Relaxed structures: B6C3SeS2

In a sheet of B6C3SeS2, one S atom in 6 was replaced by Sb or Te. All runs used one cell of 36 atoms, in which the atoms and the in-plane lattice relaxed.

Sb substituting for S in a sheet of B6C3SeS2, 1 in 6, spin-polarized, relaxed in PBEsol (VASP):
36
Lattice="-4.3273 -7.4952 0 8.6547 0 0 0 0 15.778" pbc="T T F"
Sb 0 -3.331 5.938
Se -1.461 -5.837 6.439
Se 2.901 -3.343 6.439
Se 7.215 -0.813 6.439
S 1.461 -5.835 6.641
S 5.756 -3.344 6.641
S 1.438 -0.814 6.641
S 4.327 -0.833 6.61
S 4.327 -5.83 6.657
B 0.042 -6.686 7.511
B 1.434 -4.206 7.51
B -1.475 -4.136 7.51
B 0.041 -1.652 7.51
B 5.728 -1.69 7.511
B 2.884 -1.617 7.511
B -2.927 -6.693 7.556
B 2.879 -6.611 7.556
B 4.375 -4.185 7.556
C -0.003 -6.659 9.137
C -1.432 -4.159 9.133
C 1.433 -4.157 9.133
C -0.001 -1.677 9.133
C 2.884 -1.669 9.137
C 5.774 -1.665 9.137
C -2.878 -6.663 9.173
C 2.881 -6.668 9.173
C 4.325 -4.158 9.173
B -2.877 -4.995 9.291
B -0.001 -4.991 9.26
B 2.879 -4.991 9.291
B -1.437 -2.5 9.26
B 1.438 -2.502 9.26
B 4.326 -2.496 9.284
B -0.002 -0.008 9.291
B 2.888 0 9.284
B 5.768 -0.003 9.284

Te substituting for S in a sheet of B6C3SeS2, 1 in 6, relaxed in PBEsol (VASP):
36
Lattice="-4.3445 -7.525 0 8.6891 0 0 0 0 15.778" pbc="T T F"
Te 0 -3.344 6.003
Se -1.48 -5.887 6.446
Se 2.942 -3.355 6.446
Se 7.227 -0.791 6.446
S 1.476 -5.875 6.65
S 5.76 -3.357 6.65
S 1.453 -0.801 6.65
S 4.345 -0.836 6.621
S 4.345 -5.853 6.672
B 0.045 -6.712 7.519
B -1.498 -4.165 7.469
B 1.459 -4.231 7.469
B 5.75 -1.699 7.519
B 0.038 -1.637 7.469
B 2.894 -1.622 7.519
B -2.934 -6.72 7.563
B 2.888 -6.641 7.563
B 4.39 -4.198 7.563
C -0.002 -6.686 9.145
C -1.434 -4.176 9.095
C 1.437 -4.171 9.095
C -0.003 -1.687 9.095
C 2.895 -1.675 9.145
C 5.796 -1.672 9.145
C -2.893 -6.687 9.19
C 2.896 -6.693 9.19
B -0.001 -5.01 9.242
C 4.341 -4.179 9.19
B -1.442 -2.511 9.242
B 1.443 -2.512 9.242
B -1.447 -7.523 9.293
B -2.893 -5.017 9.292
B 2.895 -5.013 9.292
B 4.342 -2.509 9.293
B -0.002 -0.003 9.292
B 5.794 -0.002 9.293
